Relaxed structures: In

Films of In with (0001) faces were cut to different thicknesses. Each has the bulk's composition, and bare surfaces. The in-plane lattice was held at the bulk's, and all atoms relaxed.

The (0001) surface of In (P63/mmc), 5.4 Å film, relaxed in PBEsol (VASP):
2
Lattice="3.3024 0 0 -1.6512 2.8599 0 0 0 15.7127" pbc="T T F"
In 1.651 0.953 6.481
In 0 0 9.231

The (0001) surface of In (P63/mmc), 8.1 Å film, relaxed in PBEsol (VASP):
3
Lattice="3.3024 0 0 -1.6512 2.8599 0 0 0 18.4253" pbc="T T F"
In 1.651 0.953 6.555
In 0 0 9.213
In 0 1.907 11.87

The (0001) surface of In (P63/mmc), 13.6 Å film, relaxed in PBEsol (VASP) (doubtful):
5
Lattice="3.3024 0 0 -1.6512 2.8599 0 0 0 23.8507" pbc="T T F"
In 1.651 0.953 6.568
In 0 0 9.268
In 0 1.907 11.925
In 0 0 14.583
In 1.651 0.953 17.283

The (0001) surface of In (P63/mmc), 19.0 Å film, relaxed in PBEsol (VASP):
7
Lattice="3.3024 0 0 -1.6512 2.8599 0 0 0 29.276" pbc="T T F"
In 1.651 0.953 6.661
In 0 0 9.351
In 0 1.907 11.973
In 0 0 14.638
In 1.651 0.953 17.303
In 0 0 19.925
In 0 1.907 22.615
